Relaxed structures: ScAg

The outermost plane of Sc on both faces of a (110) film of ScAg was replaced by Zn, Er or Lu. The film has 6 atoms in its cell. They relaxed, at the in-plane lattice that an earlier step gave it.

A (110) film of ScAg, about 7 Å thick, relaxed in PBEsol (VASP):
6
Lattice="3.3806 0 0 0 4.7809 0 0 0 17.7839" pbc="T T F"
Sc 1.69 0 6.504
Ag 0 2.39 6.659
Ag 0 0 8.892
Sc 1.69 2.39 8.892
Ag 0 2.39 11.125
Sc 1.69 0 11.28

A (110) film of ScAg, about 7 Å thick, with Zn for the outermost Sc, relaxed in PBEsol (VASP):
6
Lattice="3.3806 0 0 0 4.7809 0 0 0 17.762" pbc="T T F"
Ag 0 2.39 6.636
Zn 1.69 0 6.836
Ag 0 0 8.881
Sc 1.69 2.39 8.881
Zn 1.69 0 10.926
Ag 0 2.39 11.126

A (110) film of ScAg, about 7 Å thick, with Lu for the outermost Sc, relaxed in PBEsol (VASP):
6
Lattice="3.3806 0 0 0 4.7809 0 0 0 17.762" pbc="T T F"
Lu 1.69 0 6.32
Ag 0 2.39 6.623
Ag 0 0 8.881
Sc 1.69 2.39 8.881
Ag 0 2.39 11.139
Lu 1.69 0 11.442
